Computed properties of LaLuP2 (R-3m)

This crystal was modelled from LaYP2 (R-3m) by replacing Y by Lu.

How was it computed?
The geometry is from r2SCAN (VASP, 500 eV cutoff) under symmetry constraints. Values from PBEsol (VASP), the machine-learned potential MACE-MPA-0 and rMS-RPBEl (VASP) follow a separate relaxation.

Computing times, on virtual CPUs of a shared Intel Xeon server
Method | k-points | One run
r2SCAN (VASP) | 10×10×10 | not given
r2SCAN (GPAW) | 10×10×10 | 13 min on 8 CPUs
PBEsol (VASP) | 10×10×10 | not given
r2SCAN+rVV10 (VASP) | 10×10×10 | not given
rMS-RPBEl (VASP) | 10×10×10 | not given
HSE06 (VASP) | 8×8×8 | not given
MACE-MPA-0 | n/a | under 1 s on 1 CPU
One run is the wall time to compute the 4-atom cell from scratch, at fixed geometry with those k-points, plus any analysis of its bands, orbitals and charges, which differs between methods. HSE06 (VASP) takes its exact exchange from every second k-point along each axis.

The formation energy's elemental references include orthorhombic P. rMS-RPBEl is a regularised meta-GGA “made simple”, meant for molecules on metals. The density of states is a broadened average over interpolated bands, and can be 20% or more from the value at the Fermi level itself.

Where are the atoms?
The crystal is trigonal (R-3m). Its primitive cell in JSON:
{"lattice_angstrom": [[-4.1031, 0.0, 0.0], [2.0516, -3.5534, 0.0], [2.0516, 1.1845, 6.6874]], "species": ["P", "P", "Lu", "La"], "fractional": [[0.4866, 0.2433, 0.7299], [0.5134, 0.7567, 0.2701], [0.0, 0.5, 0.5], [0.0, 0.0, 0.0]]}

What does the calculation predict?
Property | Method and value
Formation energy (eV/atom) | r2SCAN gives −1.782, PBEsol gives −1.553, MACE-MPA-0 gives −1.573, rMS-RPBEl gives −1.579
Volume per atom (Å³) | r2SCAN gives 24.38, PBEsol gives 23.36, MACE-MPA-0 gives 24.13, rMS-RPBEl gives 24.32
Bulk modulus (GPa) | MACE-MPA-0 gives 83
Density of states at E_F (states/eV per atom) | r2SCAN gives 0.07, PBEsol gives 0.13, rMS-RPBEl gives 0.09

It has no band gap in r2SCAN. It has none in HSE06 either.

What is known of its stability?
At 0 K, MACE-MPA-0 finds no imaginary vibration in a supercell of 16 atoms.